Relaxed structures: SiO2

Hydrostatic pressure was applied to SiO2. The atoms and the lattice relaxed at each pressure.

SiO2 (P6322), at 2 GPa, relaxed in PBE (VASP):
{"group": "P6_322", "cell": {"a": 4.978, "c": 8.609}, "sites": [["O", "2c", "1/3", "2/3", 0.25], ["O", "6g", 0, 0.3949, 0], ["Si", "4f", "1/3", "2/3", 0.0631]]}

SiO2 (P6322), at 4 GPa, relaxed in PBE (VASP):
{"group": "P6_322", "cell": {"a": 4.877, "c": 8.589}, "sites": [["O", "2c", "1/3", "2/3", 0.25], ["O", "6g", 0, 0.3787, 0], ["Si", "4f", "1/3", "2/3", 0.0633]]}

SiO2 (P6322), at 6 GPa, relaxed in PBE (VASP):
{"group": "P6_322", "cell": {"a": 4.798, "c": 8.568}, "sites": [["O", "2c", "1/3", "2/3", 0.25], ["O", "6g", 0, 0.3672, 0], ["Si", "4f", "1/3", "2/3", 0.0635]]}

SiO2 (P6322), at 8 GPa, relaxed in PBE (VASP):
{"group": "P6_322", "cell": {"a": 4.737, "c": 8.546}, "sites": [["O", "2c", "1/3", "2/3", 0.25], ["O", "6g", 0, 0.3589, 0], ["Si", "4f", "1/3", "2/3", 0.0636]]}
